Relaxed structures: InGa3Te2S2

In InGa3Te2S2, one Te atom in 8 (site 2 of 2) was replaced by As, Sb or I. All runs used one cell of 32 atoms, in which the atoms and the lattice relaxed.

InGa3Te2S2 (P3m1), relaxed in PBE+D3(BJ) (GPAW):
{"group": "P3m1", "cell": {"a": 3.927, "c": 16.244}, "sites": [["Ga", "1a", 0, 0, 0.3345], ["Ga", "1c", "2/3", "1/3", 0.6748], ["Ga", "1c", "2/3", "1/3", 0.8248], ["In", "1a", 0, 0, 0.1727], ["S", "1c", "2/3", "1/3", 0.1017], ["S", "1c", "2/3", "1/3", 0.3918], ["Te", "1a", 0, 0, 0.5919], ["Te", "1a", 0, 0, 0.9077]]}

As substituting for Te (site 2 of 2) in InGa3Te2S2 (P3m1), 1 in 8, spin-polarized, relaxed in PBE+D3(BJ) (GPAW):
{"group": "P3m1", "cell": {"a": 7.801, "c": 16.113}, "sites": [["As", "1c", "2/3", "1/3", 0.9095], ["Ga", "1a", 0, 0, 0.6741], ["Ga", "1a", 0, 0, 0.8251], ["Ga", "1c", "2/3", "1/3", 0.334], ["Ga", "3d", 0.1667, 0.3334, 0.3345], ["Ga", "3d", 0.5018, 0.0035, 0.6765], ["Ga", "3d", 0.5138, 0.0276, 0.8281], ["In", "1c", "2/3", "1/3", 0.1708], ["In", "3d", 0.1668, 0.3336, 0.1714], ["S", "1a", 0, 0, 0.0997], ["S", "1a", 0, 0, 0.3941], ["S", "3d", 0.0001, 0.5001, 0.0992], ["S", "3d", 0.5, 0.0001, 0.3938], ["Te", "1c", "2/3", "1/3", 0.5882], ["Te", "3d", 0.1678, 0.3355, 0.5919], ["Te", "3d", 0.1684, 0.3368, 0.9061]]}

Sb substituting for Te (site 2 of 2) in InGa3Te2S2 (P3m1), 1 in 8, spin-polarized, relaxed in PBE+D3(BJ) (GPAW):
{"group": "P3m1", "cell": {"a": 7.776, "c": 16.456}, "sites": [["Ga", "1a", 0, 0, 0.6748], ["Ga", "1a", 0, 0, 0.823], ["Ga", "1c", "2/3", "1/3", 0.3337], ["Ga", "3d", 0.1665, 0.3329, 0.3339], ["Ga", "3d", 0.5011, 0.0023, 0.6743], ["Ga", "3d", 0.5093, 0.0187, 0.8222], ["In", "1c", "2/3", "1/3", 0.1741], ["In", "3d", 0.1665, 0.3329, 0.1743], ["S", "1a", 0, 0, 0.1024], ["S", "1a", 0, 0, 0.3924], ["S", "3d", 0.0001, 0.5001, 0.3921], ["S", "3d", 0.0005, 0.5003, 0.1029], ["Sb", "1c", "2/3", "1/3", 0.9209], ["Te", "1c", "2/3", "1/3", 0.5886], ["Te", "3d", 0.1667, 0.3333, 0.5918], ["Te", "3d", 0.1684, 0.3368, 0.9052]]}

I substituting for Te (site 2 of 2) in InGa3Te2S2 (P3m1), 1 in 8, relaxed in PBE+D3(BJ) (GPAW):
{"group": "P3m1", "cell": {"a": 7.846, "c": 16.259}, "sites": [["Ga", "1a", 0, 0, 0.6732], ["Ga", "1a", 0, 0, 0.824], ["Ga", "1c", "2/3", "1/3", 0.337], ["Ga", "3d", 0.0036, 0.5018, 0.6706], ["Ga", "3d", 0.0295, 0.5148, 0.8215], ["Ga", "3d", 0.1669, 0.3339, 0.3365], ["I", "1c", "2/3", "1/3", 0.9024], ["In", "1c", "2/3", "1/3", 0.1749], ["In", "3d", 0.167, 0.334, 0.1744], ["S", "1a", 0, 0, 0.1025], ["S", "1a", 0, 0, 0.3941], ["S", "3d", 0, 0.5, 0.3945], ["S", "3d", 0.5004, 0.0007, 0.1022], ["Te", "1c", "2/3", "1/3", 0.5911], ["Te", "3d", 0.1644, 0.3289, 0.9127], ["Te", "3d", 0.1654, 0.3308, 0.5879]]}
